Computed properties of AuZn2Ga (R3m)

AuZn2Ga was derived from AuIn2Ga (R3m) by replacing In by Zn.

Method
The geometry is from r2SCAN (our DFT code, 500 eV cutoff) under symmetry constraints. Values from the hybrid HSE06 (our DFT code) follow a separate relaxation.

Computing times, on virtual CPUs of a shared AMD EPYC server
Method | k-points | One run
r2SCAN (our DFT code) | 11×11×11 | 76 s on 1 CPU
MS-PBEl (VASP) | 11×11×11 | not given
r2SCAN+SOC (our DFT code) | 11×11×11 | 2.2 min on 1 CPU
HSE06 (our DFT code) | 9×9×9 | 61 s on 6 CPUs
One run is the wall time to compute the 4-atom cell from scratch, at fixed geometry with those k-points, plus any analysis of its bands, orbitals and charges, which differs between methods.

A machine-learned potential finds that this structure, once disturbed, distorts and gains at least 20 meV per atom. The plasma energy is the unscreened one, from the bands' slopes on the Fermi surface, which was sampled on a fine grid of its own, and not on the k-mesh. It is not the plasmon's energy, which is shifted by transitions between bands. Among metals that have been measured, Drude fits to optical data mostly come within 10% of such values for simple and noble metals. They are up to about 40% lower for transition metals and their compounds, and lower still for strongly correlated ones. The mean over directions is a root mean square. Spin-orbit coupling can matter with Au: in tests on metals with 5d elements, it lowered the plasma energy by 5% typically and 17% at most. The product ρλ of resistivity and mean free path follows from the Fermi surface alone, which was sampled on a fine grid of its own, and not on the k-mesh. It assumes one mean free path λ for all electrons, and gives neither ρ nor λ by itself. The smaller it is, the less resistivity a thin film's or wire's surfaces add. As a guide to real films it is rough: among metals that have been measured, fits to resistivity against thickness match it for some, and are larger for most, at times tenfold. The mean over directions is a harmonic one. Spin-orbit coupling can matter with Au: in tests on W and Pt, it raised ρλ by 10 to 25%. HSE06 tends to make a metal's bands too wide and its moments too large, so a GGA is often nearer to measurement.

Structure
The crystal is trigonal (R3m). Its primitive cell in fractional coordinates:
a, b, c = 4.283, 4.283, 5.02 Å; α, β, γ = 90°, 115.25°, 120°
Ga 0.6307 0.8153 0.446
Zn 0.2063 0.6031 0.8094
Zn 0.8192 0.4096 0.2288
Au 0.0235 0.0117 0.0352

Properties
Property | Method and value
Formation energy (eV/atom) | r2SCAN gives −0.073, HSE06 gives −0.077
Volume per atom (Å³) | r2SCAN gives 17.36, HSE06 gives 17.79
Drude plasma energy (mean over directions), in eV | r2SCAN gives 8.34
Resistivity times mean free path, ρλ (mean over directions), in 10⁻¹⁶ Ω m² | r2SCAN gives 9.2

It has no band gap in r2SCAN. It has none in HSE06 either.

Stability
At 0 K, PBEsol in our DFT code finds almost no stiffness against one strain.